Relaxed structures: SiC

Biaxial strain was applied to SiC in the (10-10) plane. Positive strain is tensile. The atoms and the rest of the lattice relaxed, so that the only stress is the imposed one.

SiC (R3m), +0.8% biaxial strain in the (10-10) plane, relaxed in PBE (VASP):
{"group": "Cm", "cell": {"a": 5.348, "b": 3.12, "c": 20.48, "beta": 94.95}, "sites": [["C", "2a", 0.0294, 0.5, 0.5936], ["C", "2a", 0.0342, 0, 0.0937], ["C", "2a", 0.1532, 0, 0.4688], ["C", "2a", 0.1578, 0.5, 0.9683], ["C", "2a", 0.2405, 0.5, 0.2185], ["C", "2a", 0.2816, 0, 0.8435], ["C", "2a", 0.4055, 0.5, 0.7185], ["C", "2a", 0.4468, 0, 0.3434], ["Si", "2a", 0.0024, 0, 0.9998], ["Si", "2a", 0.123, 0, 0.3749], ["Si", "2a", 0.1262, 0.5, 0.8747], ["Si", "2a", 0.2102, 0.5, 0.1249], ["Si", "2a", 0.25, 0, 0.7498], ["Si", "2a", 0.3739, 0.5, 0.6249], ["Si", "2a", 0.4166, 0, 0.2498], ["Si", "2a", 0.4978, 0, 0.5]]}

SiC (R3m), +1.6% biaxial strain in the (10-10) plane, relaxed in PBE (VASP):
{"group": "Cm", "cell": {"a": 5.335, "b": 3.145, "c": 20.64, "beta": 94.85}, "sites": [["C", "2a", 0.0276, 0.5, 0.5935], ["C", "2a", 0.0369, 0, 0.0937], ["C", "2a", 0.1503, 0, 0.4687], ["C", "2a", 0.1593, 0.5, 0.9683], ["C", "2a", 0.2414, 0.5, 0.2185], ["C", "2a", 0.2821, 0, 0.8434], ["C", "2a", 0.4048, 0.5, 0.7185], ["C", "2a", 0.4459, 0, 0.3434], ["Si", "2a", 0.0047, 0, 0.9998], ["Si", "2a", 0.1212, 0, 0.3749], ["Si", "2a", 0.1274, 0.5, 0.8748], ["Si", "2a", 0.2121, 0.5, 0.1249], ["Si", "2a", 0.2501, 0, 0.7498], ["Si", "2a", 0.3729, 0.5, 0.6249], ["Si", "2a", 0.4166, 0, 0.2498], ["Si", "2a", 0.4957, 0, 0.5]]}

SiC (R3m), +2.4% biaxial strain in the (10-10) plane, relaxed in PBE (VASP):
{"group": "Cm", "cell": {"a": 5.323, "b": 3.17, "c": 20.8, "beta": 94.76}, "sites": [["C", "2a", 0.026, 0.5, 0.5935], ["C", "2a", 0.0395, 0, 0.0936], ["C", "2a", 0.1477, 0, 0.4687], ["C", "2a", 0.1608, 0.5, 0.9682], ["C", "2a", 0.2422, 0.5, 0.2184], ["C", "2a", 0.2825, 0, 0.8434], ["C", "2a", 0.4042, 0.5, 0.7184], ["C", "2a", 0.445, 0, 0.3433], ["Si", "2a", 0.0068, 0, 0.9999], ["Si", "2a", 0.1195, 0, 0.3749], ["Si", "2a", 0.1285, 0.5, 0.8748], ["Si", "2a", 0.2138, 0.5, 0.125], ["Si", "2a", 0.2502, 0, 0.7499], ["Si", "2a", 0.372, 0.5, 0.625], ["Si", "2a", 0.4166, 0, 0.2499], ["Si", "2a", 0.4938, 0, 0.5001]]}

SiC (R3m), +2.4% biaxial strain in the (10-10) plane, other dimensions held, relaxed in PBE (VASP):
{"group": "Cm", "cell": {"a": 5.361, "b": 3.17, "c": 20.805, "beta": 94.93}, "sites": [["C", "2a", 0.0273, 0.5, 0.5935], ["C", "2a", 0.0373, 0, 0.0937], ["C", "2a", 0.1499, 0, 0.4687], ["C", "2a", 0.1595, 0.5, 0.9683], ["C", "2a", 0.2415, 0.5, 0.2185], ["C", "2a", 0.2821, 0, 0.8434], ["C", "2a", 0.4047, 0.5, 0.7185], ["C", "2a", 0.4457, 0, 0.3433], ["Si", "2a", 0.005, 0, 0.9998], ["Si", "2a", 0.121, 0, 0.3749], ["Si", "2a", 0.1275, 0.5, 0.8748], ["Si", "2a", 0.2124, 0.5, 0.125], ["Si", "2a", 0.2502, 0, 0.7498], ["Si", "2a", 0.3728, 0.5, 0.6249], ["Si", "2a", 0.4167, 0, 0.2498], ["Si", "2a", 0.4954, 0, 0.5]]}
